Relaxed structures: LaHg2

Films of LaHg2 with (11-20) faces were cut to different thicknesses. Each has the bulk's composition, and bare surfaces. The in-plane lattice was held at the bulk's, and all atoms relaxed.

LaHg2 (P6/mmm), relaxed in LDA (CP2K):
{"group": "P6/mmm", "cell": {"a": 4.973, "c": 3.456}, "sites": [["Hg", "2d", "1/3", "2/3", 0.5], ["La", "1a", 0, 0, 0]]}

The (11-20) surface of LaHg2 (P6/mmm), 5.0 Å film, relaxed in LDA (CP2K):
6
Lattice="8.6113 0 0 0 3.4595 0 0 0 15.5047" pbc="T T F"
Hg 1.52 1.73 6.312
Hg 7.091 1.73 6.312
La 4.306 0 6.924
La 0 0 8.581
Hg 2.786 1.73 9.193
Hg 5.826 1.73 9.193

The (11-20) surface of LaHg2 (P6/mmm), 7.5 Å film, relaxed in LDA (CP2K):
9
Lattice="8.6113 0 0 0 3.4595 0 0 0 18.0093" pbc="T T F"
Hg 1.441 1.73 6.394
Hg 7.171 1.73 6.394
La 4.306 0 6.651
La 0 0 9.005
Hg 2.839 1.73 9.005
Hg 5.773 1.73 9.005
La 4.306 0 11.358
Hg 1.441 1.73 11.615
Hg 7.171 1.73 11.615

The (11-20) surface of LaHg2 (P6/mmm), 12.5 Å film, relaxed in PBEsol (GPAW):
15
Lattice="8.6923 0 0 0 3.4778 0 0 0 23.0186" pbc="T T F"
Hg 1.479 1.739 6.294
Hg 7.214 1.739 6.294
La 4.346 0 6.678
La 0 0 8.896
Hg 2.866 1.739 9.023
Hg 5.826 1.739 9.023
La 4.346 0 11.509
Hg 1.425 1.739 11.509
Hg 7.268 1.739 11.509
Hg 2.866 1.739 13.996
Hg 5.826 1.739 13.996
La 0 0 14.123
La 4.346 0 16.34
Hg 1.479 1.739 16.725
Hg 7.214 1.739 16.725

The (11-20) surface of LaHg2 (P6/mmm), 12.5 Å film, relaxed in LDA (CP2K):
15
Lattice="8.6113 0 0 0 3.4595 0 0 0 23.0186" pbc="T T F"
Hg 1.455 1.73 6.368
Hg 7.156 1.73 6.368
La 4.306 0 6.723
La 0 0 8.928
Hg 2.842 1.73 9.049
Hg 5.77 1.73 9.049
La 4.306 0 11.509
Hg 1.41 1.73 11.509
Hg 7.201 1.73 11.509
Hg 2.842 1.73 13.969
Hg 5.77 1.73 13.969
La 0 0 14.091
La 4.306 0 16.296
Hg 1.455 1.73 16.65
Hg 7.156 1.73 16.65
